Relaxed structures: HfZrTi2Si2Ge2

Biaxial strain was applied to HfZrTi2Si2Ge2 in the (100) plane. Positive strain is tensile. Indices refer to the conventional cell of the ordered crystal (Pm). The atoms and the rest of the lattice relaxed, so that the only stress is the imposed one.

HfZrTi2Si2Ge2 (Pm), relaxed in r2SCAN (VASP):
{"group": "Pm", "cell": {"a": 6.812, "b": 3.758, "c": 10.386, "beta": 90.24}, "sites": [["Ge", "1a", 0.6852, 0, 0.1785], ["Ge", "1a", 0.6866, 0, 0.6806], ["Ge", "1b", 0.7845, 0.5, 0.5223], ["Ge", "1b", 0.7868, 0.5, 0.0202], ["Hf", "1a", 0.0838, 0, 0.036], ["Hf", "1b", 0.936, 0.5, 0.7836], ["Si", "1a", 0.2201, 0, 0.7811], ["Si", "1a", 0.2225, 0, 0.279], ["Si", "1b", 0.3045, 0.5, 0.9188], ["Si", "1b", 0.3072, 0.5, 0.4176], ["Ti", "1a", 0.5634, 0, 0.9169], ["Ti", "1a", 0.5653, 0, 0.4169], ["Ti", "1b", 0.4173, 0.5, 0.6628], ["Ti", "1b", 0.4181, 0.5, 0.1603], ["Zr", "1a", 0.0836, 0, 0.537], ["Zr", "1b", 0.935, 0.5, 0.2824]]}

HfZrTi2Si2Ge2 (Pm), relaxed in PBE (VASP):
{"group": "Pm", "cell": {"a": 6.837, "b": 3.78, "c": 10.428, "beta": 90.26}, "sites": [["Ge", "1a", 0.6849, 0, 0.1795], ["Ge", "1a", 0.6861, 0, 0.6811], ["Ge", "1b", 0.7846, 0.5, 0.5214], ["Ge", "1b", 0.7864, 0.5, 0.0198], ["Hf", "1a", 0.0838, 0, 0.0358], ["Hf", "1b", 0.9369, 0.5, 0.783], ["Si", "1a", 0.2208, 0, 0.7802], ["Si", "1a", 0.2224, 0, 0.2787], ["Si", "1b", 0.3052, 0.5, 0.9194], ["Si", "1b", 0.307, 0.5, 0.4185], ["Ti", "1a", 0.5631, 0, 0.9173], ["Ti", "1a", 0.5646, 0, 0.4174], ["Ti", "1b", 0.4172, 0.5, 0.6627], ["Ti", "1b", 0.4177, 0.5, 0.1606], ["Zr", "1a", 0.0834, 0, 0.5366], ["Zr", "1b", 0.9357, 0.5, 0.282]]}

HfZrTi2Si2Ge2 (Pm), -1% biaxial strain in the (100) plane, relaxed in r2SCAN (VASP):
{"group": "Pm", "cell": {"a": 6.872, "b": 3.721, "c": 10.281, "beta": 90.23}, "sites": [["Ge", "1a", 0.6859, 0, 0.1788], ["Ge", "1a", 0.6872, 0, 0.681], ["Ge", "1b", 0.7838, 0.5, 0.522], ["Ge", "1b", 0.786, 0.5, 0.0199], ["Hf", "1a", 0.0827, 0, 0.036], ["Hf", "1b", 0.9378, 0.5, 0.7837], ["Si", "1a", 0.2206, 0, 0.7806], ["Si", "1a", 0.2229, 0, 0.2786], ["Si", "1b", 0.3044, 0.5, 0.9192], ["Si", "1b", 0.3069, 0.5, 0.418], ["Ti", "1a", 0.5616, 0, 0.9169], ["Ti", "1a", 0.5637, 0, 0.4169], ["Ti", "1b", 0.4183, 0.5, 0.6626], ["Ti", "1b", 0.4191, 0.5, 0.1603], ["Zr", "1a", 0.0825, 0, 0.537], ["Zr", "1b", 0.9367, 0.5, 0.2825]]}

HfZrTi2Si2Ge2 (Pm), -1% biaxial strain in the (100) plane, relaxed in PBE (VASP):
{"group": "Pm", "cell": {"a": 6.9, "b": 3.742, "c": 10.324, "beta": 90.25}, "sites": [["Ge", "1a", 0.6856, 0, 0.1799], ["Ge", "1a", 0.6867, 0, 0.6815], ["Ge", "1b", 0.7839, 0.5, 0.5211], ["Ge", "1b", 0.7856, 0.5, 0.0195], ["Hf", "1a", 0.0826, 0, 0.0358], ["Hf", "1b", 0.9387, 0.5, 0.7831], ["Si", "1a", 0.2214, 0, 0.7797], ["Si", "1a", 0.2229, 0, 0.2783], ["Si", "1b", 0.305, 0.5, 0.9198], ["Si", "1b", 0.3067, 0.5, 0.4189], ["Ti", "1a", 0.5613, 0, 0.9173], ["Ti", "1a", 0.5629, 0, 0.4174], ["Ti", "1b", 0.4182, 0.5, 0.6625], ["Ti", "1b", 0.4188, 0.5, 0.1606], ["Zr", "1a", 0.0822, 0, 0.5366], ["Zr", "1b", 0.9375, 0.5, 0.2821]]}

HfZrTi2Si2Ge2 (Pm), -2% biaxial strain in the (100) plane, relaxed in r2SCAN (VASP):
{"group": "Pm", "cell": {"a": 6.937, "b": 3.683, "c": 10.177, "beta": 90.21}, "sites": [["Ge", "1a", 0.6867, 0, 0.1794], ["Ge", "1a", 0.688, 0, 0.6814], ["Ge", "1b", 0.7829, 0.5, 0.5216], ["Ge", "1b", 0.785, 0.5, 0.0194], ["Hf", "1a", 0.0814, 0, 0.036], ["Hf", "1b", 0.9398, 0.5, 0.7837], ["Si", "1a", 0.2213, 0, 0.7801], ["Si", "1a", 0.2234, 0, 0.2781], ["Si", "1b", 0.3041, 0.5, 0.9197], ["Si", "1b", 0.3065, 0.5, 0.4186], ["Ti", "1a", 0.5597, 0, 0.917], ["Ti", "1a", 0.5618, 0, 0.417], ["Ti", "1b", 0.4194, 0.5, 0.6625], ["Ti", "1b", 0.4203, 0.5, 0.1603], ["Zr", "1a", 0.0812, 0, 0.537], ["Zr", "1b", 0.9386, 0.5, 0.2825]]}

HfZrTi2Si2Ge2 (Pm), -2% biaxial strain in the (100) plane, relaxed in PBE (VASP):
{"group": "Pm", "cell": {"a": 6.968, "b": 3.704, "c": 10.219, "beta": 90.25}, "sites": [["Ge", "1a", 0.6864, 0, 0.1804], ["Ge", "1a", 0.6874, 0, 0.682], ["Ge", "1b", 0.7831, 0.5, 0.5206], ["Ge", "1b", 0.7847, 0.5, 0.019], ["Hf", "1a", 0.0812, 0, 0.0357], ["Hf", "1b", 0.9408, 0.5, 0.783], ["Si", "1a", 0.222, 0, 0.7792], ["Si", "1a", 0.2234, 0, 0.2778], ["Si", "1b", 0.3047, 0.5, 0.9202], ["Si", "1b", 0.3063, 0.5, 0.4193], ["Ti", "1a", 0.5593, 0, 0.9174], ["Ti", "1a", 0.5609, 0, 0.4175], ["Ti", "1b", 0.4193, 0.5, 0.6624], ["Ti", "1b", 0.42, 0.5, 0.1607], ["Zr", "1a", 0.0809, 0, 0.5366], ["Zr", "1b", 0.9395, 0.5, 0.282]]}

HfZrTi2Si2Ge2 (Pm), -3% biaxial strain in the (100) plane, relaxed in r2SCAN (VASP):
{"group": "Pm", "cell": {"a": 7.008, "b": 3.646, "c": 10.074, "beta": 90.19}, "sites": [["Ge", "1a", 0.6877, 0, 0.18], ["Ge", "1a", 0.6888, 0, 0.682], ["Ge", "1b", 0.782, 0.5, 0.521], ["Ge", "1b", 0.7839, 0.5, 0.0188], ["Hf", "1a", 0.0799, 0, 0.0359], ["Hf", "1b", 0.9421, 0.5, 0.7836], ["Si", "1a", 0.222, 0, 0.7794], ["Si", "1a", 0.224, 0, 0.2774], ["Si", "1b", 0.3036, 0.5, 0.9203], ["Si", "1b", 0.306, 0.5, 0.4192], ["Ti", "1a", 0.5575, 0, 0.9171], ["Ti", "1a", 0.5596, 0, 0.4172], ["Ti", "1b", 0.4206, 0.5, 0.6624], ["Ti", "1b", 0.4216, 0.5, 0.1604], ["Zr", "1a", 0.0797, 0, 0.5369], ["Zr", "1b", 0.9409, 0.5, 0.2824]]}

HfZrTi2Si2Ge2 (Pm), -3% biaxial strain in the (100) plane, relaxed in PBE (VASP):
{"group": "Pm", "cell": {"a": 7.041, "b": 3.666, "c": 10.115, "beta": 90.22}, "sites": [["Ge", "1a", 0.6875, 0, 0.1811], ["Ge", "1a", 0.6884, 0, 0.6827], ["Ge", "1b", 0.7821, 0.5, 0.52], ["Ge", "1b", 0.7836, 0.5, 0.0184], ["Hf", "1a", 0.0797, 0, 0.0356], ["Hf", "1b", 0.9432, 0.5, 0.7829], ["Si", "1a", 0.2229, 0, 0.7786], ["Si", "1a", 0.2241, 0, 0.2771], ["Si", "1b", 0.3042, 0.5, 0.9208], ["Si", "1b", 0.3057, 0.5, 0.4199], ["Ti", "1a", 0.5569, 0, 0.9177], ["Ti", "1a", 0.5585, 0, 0.4178], ["Ti", "1b", 0.4207, 0.5, 0.6623], ["Ti", "1b", 0.4214, 0.5, 0.1607], ["Zr", "1a", 0.0794, 0, 0.5365], ["Zr", "1b", 0.9419, 0.5, 0.2819]]}

HfZrTi2Si2Ge2 (Pm), -3% biaxial strain in the (100) plane, other dimensions held, relaxed in r2SCAN (VASP):
{"group": "Pm", "cell": {"a": 6.811, "b": 3.646, "c": 10.074, "beta": 90.24}, "sites": [["Ge", "1a", 0.6866, 0, 0.179], ["Ge", "1a", 0.6875, 0, 0.681], ["Ge", "1b", 0.7823, 0.5, 0.522], ["Ge", "1b", 0.7842, 0.5, 0.0199], ["Hf", "1a", 0.081, 0, 0.0361], ["Hf", "1b", 0.9384, 0.5, 0.7838], ["Si", "1a", 0.2217, 0, 0.7801], ["Si", "1a", 0.224, 0, 0.2781], ["Si", "1b", 0.3045, 0.5, 0.9196], ["Si", "1b", 0.307, 0.5, 0.4185], ["Ti", "1a", 0.5612, 0, 0.9168], ["Ti", "1a", 0.5632, 0, 0.4168], ["Ti", "1b", 0.4193, 0.5, 0.6624], ["Ti", "1b", 0.4203, 0.5, 0.1604], ["Zr", "1a", 0.081, 0, 0.5369], ["Zr", "1b", 0.9375, 0.5, 0.2828]]}

HfZrTi2Si2Ge2 (Pm), -3% biaxial strain in the (100) plane, other dimensions held, relaxed in PBE (VASP):
{"group": "Pm", "cell": {"a": 6.837, "b": 3.666, "c": 10.115, "beta": 90.25}, "sites": [["Ge", "1a", 0.6863, 0, 0.1801], ["Ge", "1a", 0.6871, 0, 0.6815], ["Ge", "1b", 0.7824, 0.5, 0.5211], ["Ge", "1b", 0.7838, 0.5, 0.0195], ["Hf", "1a", 0.0809, 0, 0.0358], ["Hf", "1b", 0.9392, 0.5, 0.7833], ["Si", "1a", 0.2225, 0, 0.7793], ["Si", "1a", 0.2241, 0, 0.2779], ["Si", "1b", 0.3051, 0.5, 0.9201], ["Si", "1b", 0.3068, 0.5, 0.4193], ["Ti", "1a", 0.5609, 0, 0.9171], ["Ti", "1a", 0.5624, 0, 0.4173], ["Ti", "1b", 0.4193, 0.5, 0.6623], ["Ti", "1b", 0.42, 0.5, 0.1606], ["Zr", "1a", 0.0808, 0, 0.5366], ["Zr", "1b", 0.9383, 0.5, 0.2823]]}
